Relaxed structures: TiNb2Mo6

Films of TiNb2Mo6 were cut with (001) or (010) faces. Each has the bulk's composition, and bare surfaces. Indices refer to the conventional cell of the ordered crystal (P-1). The in-plane lattice was held at the bulk's, and all atoms relaxed.

TiNb2Mo6 (P-1), relaxed in PBEsol:
{"group": "P-1", "cell": {"a": 2.752, "b": 6.85, "c": 7.72, "alpha": 100.83, "beta": 90.16, "gamma": 97.66}, "sites": [["Mo", "2i", 0.2309, 0.668, 0.1084], ["Mo", "2i", 0.3408, 0.0016, 0.6697], ["Mo", "2i", 0.4501, 0.3312, 0.2171], ["Nb", "2i", 0.1134, 0.3321, 0.5575], ["Ti", "1a", 0, 0, 0]]}

The (001) surface of TiNb2Mo6 (P-1), 15.1 Å film, relaxed in r2SCAN:
18
Lattice="6.8891 0.015 0 -0.3775 2.7561 0 0 0 27.2462" pbc="T T F"
Nb 1.39 0.171 6.6
Mo 5.757 0.787 7.383
Mo 3.235 1.359 8.158
Mo 0.668 1.95 8.975
Ti 5.008 2.569 9.792
Mo 2.863 0.428 10.633
Mo 0.295 1.002 11.48
Mo 4.649 1.552 12.327
Nb 2.122 2.15 13.185
Nb 6.818 0.015 14.061
Mo 4.29 0.613 14.919
Mo 1.755 1.148 15.766
Mo 6.077 1.737 16.614
Ti 3.554 2.352 17.455
Mo 1.383 0.2 18.271
Mo 5.704 0.806 19.088
Mo 3.182 1.378 19.864
Nb 0.66 1.979 20.647

The (001) surface of TiNb2Mo6 (P-1), 15.1 Å film, relaxed in PBEsol:
18
Lattice="6.8503 0.0182 0 -0.374 2.7264 0 0 0 27.2462" pbc="T T F"
Nb 1.374 0.168 6.64
Mo 5.72 0.763 7.418
Mo 3.216 1.349 8.184
Mo 0.664 1.927 9.007
Ti 4.977 2.534 9.816
Mo 2.845 0.414 10.653
Mo 0.293 0.983 11.493
Mo 4.623 1.541 12.335
Nb 2.11 2.13 13.189
Nb 6.406 2.743 14.057
Mo 4.267 0.605 14.911
Mo 1.747 1.145 15.753
Mo 6.045 1.732 16.594
Ti 3.539 2.339 17.43
Mo 1.376 0.201 18.239
Mo 5.674 0.797 19.062
Mo 3.17 1.384 19.828
Nb 0.666 1.96 20.606

The (010) surface of TiNb2Mo6 (P-1), 13.3 Å film, relaxed in r2SCAN:
18
Lattice="2.7818 0.0058 0 0.0139 7.7689 0 0 0 24.0623" pbc="T T F"
Nb 0.962 2.561 6.411
Mo 1.918 5.166 6.586
Mo 2.761 7.738 6.584
Mo 1.907 1.264 8.647
Mo 2.774 3.873 8.658
Ti 0.955 6.446 8.686
Nb 0.945 2.574 10.905
Mo 1.906 5.169 10.916
Mo 0.023 7.702 10.91
Mo 0.949 6.412 13.146
Nb 1.896 1.238 13.158
Mo 0.05 3.873 13.152
Mo 0.934 2.548 15.416
Ti 1.9 5.135 15.377
Mo 0.081 7.708 15.405
Mo 0.094 3.843 17.478
Mo 0.937 6.415 17.476
Nb 1.879 1.251 17.651

The (010) surface of TiNb2Mo6 (P-1), 13.3 Å film, relaxed in PBEsol:
18
Lattice="2.7519 0.0043 0 0.0098 7.72 0 0 0 24.0623" pbc="T T F"
Nb 0.952 2.543 6.447
Mo 1.883 5.133 6.611
Mo 2.749 7.68 6.61
Mo 1.887 1.255 8.669
Mo 2.748 3.841 8.678
Ti 0.944 6.401 8.706
Nb 0.936 2.555 10.91
Mo 1.876 5.132 10.923
Mo 0.026 7.653 10.915
Mo 0.04 3.849 13.147
Mo 0.942 6.374 13.14
Nb 1.872 1.232 13.152
Mo 0.921 2.532 15.393
Ti 1.874 5.105 15.356
Mo 0.07 7.665 15.384
Mo 0.069 3.826 17.452
Mo 0.935 6.373 17.451
Nb 1.856 1.244 17.615
